Relaxed structures: Bi5SbTe6

In Bi5SbTe6, every Te atom was replaced by S or Se. Each began in the structure of Bi5SbTe6, and the atoms and the lattice relaxed within its symmetry.

Bi5SbS6 (P3m1), relaxed in PBE+D3(BJ) (GPAW):
{"group": "P3m1", "cell": {"a": 4.072, "c": 21.939}, "sites": [["Bi", "1a", 0, 0, 0.5391], ["Bi", "1b", "1/3", "2/3", 0.4527], ["Bi", "1b", "1/3", "2/3", 0.7178], ["Bi", "1c", "2/3", "1/3", 0.1231], ["Bi", "1c", "2/3", "1/3", 0.8817], ["S", "1a", 0, 0, 0.0593], ["S", "1a", 0, 0, 0.7977], ["S", "1b", "1/3", "2/3", 0.2066], ["S", "1b", "1/3", "2/3", 0.9452], ["S", "1c", "2/3", "1/3", 0.3443], ["S", "1c", "2/3", "1/3", 0.6511], ["Sb", "1a", 0, 0, 0.2814]]}

Bi5SbSe6 (P3m1), relaxed in PBE+D3(BJ) (GPAW):
{"group": "P3m1", "cell": {"a": 4.19, "c": 22.643}, "sites": [["Bi", "1a", 0, 0, 0.5364], ["Bi", "1b", "1/3", "2/3", 0.4562], ["Bi", "1b", "1/3", "2/3", 0.7139], ["Bi", "1c", "2/3", "1/3", 0.1242], ["Bi", "1c", "2/3", "1/3", 0.8803], ["Sb", "1a", 0, 0, 0.2852], ["Se", "1a", 0, 0, 0.0561], ["Se", "1a", 0, 0, 0.7958], ["Se", "1b", "1/3", "2/3", 0.2082], ["Se", "1b", "1/3", "2/3", 0.9481], ["Se", "1c", "2/3", "1/3", 0.3514], ["Se", "1c", "2/3", "1/3", 0.6441]]}

Bi5SbSe6 (P3m1), held on the lattice of Bi5SbTe6, relaxed in PBE+D3(BJ) (GPAW):
{"group": "P3m1", "cell": {"a": 4.396, "c": 23.707}, "sites": [["Bi", "1a", 0, 0, 0.5326], ["Bi", "1b", "1/3", "2/3", 0.4603], ["Bi", "1b", "1/3", "2/3", 0.6967], ["Bi", "1c", "2/3", "1/3", 0.1536], ["Bi", "1c", "2/3", "1/3", 0.8505], ["Sb", "1a", 0, 0, 0.3026], ["Se", "1a", 0, 0, 0.0931], ["Se", "1a", 0, 0, 0.7719], ["Se", "1b", "1/3", "2/3", 0.2317], ["Se", "1b", "1/3", "2/3", 0.9107], ["Se", "1c", "2/3", "1/3", 0.3621], ["Se", "1c", "2/3", "1/3", 0.6342]]}
